Computed properties of In3Ga3Al2Sb8 (P3m1)

In3Ga3Al2Sb8 was modelled from In3Ga3Al2N8 (P3m1; itself made from GaN by substitution) by replacing N by Sb.

How was it computed?
The geometry is from PBE (VASP, 520 eV cutoff) under symmetry constraints. Values from the machine-learned potential PET-OMat-S follow a separate relaxation.

Computing times, on virtual CPUs of a shared server
Method | k-points | One run
PBE (VASP) | 7×7×1 | 4.8 min on 2 CPUs
r2SCAN (VASP) | 7×7×1 | 42 min on 2 CPUs
PET-OMat-S | n/a | under 1 s on 1 CPU
One run is the wall time to compute the 16-atom cell from scratch, at fixed geometry with those k-points, plus any analysis of its bands, orbitals and charges, which differs between methods.

Where are the atoms?
The crystal is trigonal (P3m1). Its primitive cell in fractional coordinates:
a, b, c = 4.497, 4.497, 29.658 Å; α, β, γ = 90°, 90°, 120°
Sb 0.3333 0.6667 0.2111
Sb 0.6667 0.3333 0.0914
Sb 0.3333 0.6667 0.477
Sb 0.6667 0.3333 0.3439
Sb 0.3333 0.6667 0.7181
Sb 0.6667 0.3333 0.5973
Sb 0.3333 0.6667 0.9712
Sb 0.6667 0.3333 0.8381
Al 0.6667 0.3333 0.5059
Al 0.6667 0.3333 0.747
Ga 0.3333 0.6667 0.1199
Ga 0.3333 0.6667 0.6267
Ga 0.6667 0.3333 0.9998
In 0.6667 0.3333 0.2475
In 0.3333 0.6667 0.3803
In 0.3333 0.6667 0.8746

Al has 4 Sb at 2.70 to 2.73 Å; In has 4 Sb at 2.81 to 2.87 Å; Ga has 4 Sb at 2.71 to 2.74 Å.

What is known of its stability?
At 0 K, PET-OMat-S finds no imaginary vibration in a supercell of 64 atoms.

What does the calculation predict?
Property | Method and value
Formation energy (eV/atom) | PBE gives −0.119, PET-OMat-S gives −0.110
Volume per atom (Å³) | PBE gives 32.47, PET-OMat-S gives 32.51
Bulk modulus (GPa) | PET-OMat-S gives 41

It has no band gap in PBE.